Computed properties of SbTaBi2I2 (P-6m2)

SbTaBi2I2 was derived from SbVAs2Br2 (P-6m2; itself made from WSe2 by substitution) by replacing Br by I, then replacing V by Ta, then replacing As by Bi.

How was it computed?
We optimised the atoms and lattice with plane-wave PBE+D3(BJ) in GPAW, keeping the symmetry.

Computing times, on virtual CPUs of a shared server
Method | k-points | One run
PBE+D3(BJ) (GPAW) | 11×11×3 | 98 s on 2 CPUs
r2SCAN+rVV10 (VASP) | 11×11×3 | not given
One run is the wall time to compute the 6-atom cell from scratch, at fixed geometry with those k-points, plus any analysis of its bands, orbitals and charges, which differs between methods.

The cell's proportions changed by 28% as it relaxed. A machine-learned potential finds that this structure, once disturbed, distorts and gains at least 175 meV per atom. The density of states is a broadened average over interpolated bands, and can be 20% or more from the value at the Fermi level itself. The formation energy's elemental references include the I2 molecule.

What does the calculation predict?
Method | Formation energy (eV/atom) | Volume per atom (Å³) | Density of states at E_F (states/eV per atom)
PBE+D3(BJ) | 0.114 | 28.48 | 0.69

It has no band gap in PBE+D3(BJ), and the states at the Fermi level are mainly Ta d and I p.

What is known of its stability?
In PBE+D3(BJ) it is unstable against its elements.

Where are the atoms?
The crystal is hexagonal (P-6m2). Its primitive cell in extended XYZ format, in Å:
6
Lattice="3.5902 0 0 -1.7951 3.1092 0 0 0 15.3087" pbc="T T T"
Ta 1.795 1.036 7.654
Bi 0 2.073 9.811
Bi 0 2.073 5.497
I 1.795 1.036 2.376
I 1.795 1.036 12.933
Sb 0 2.073 0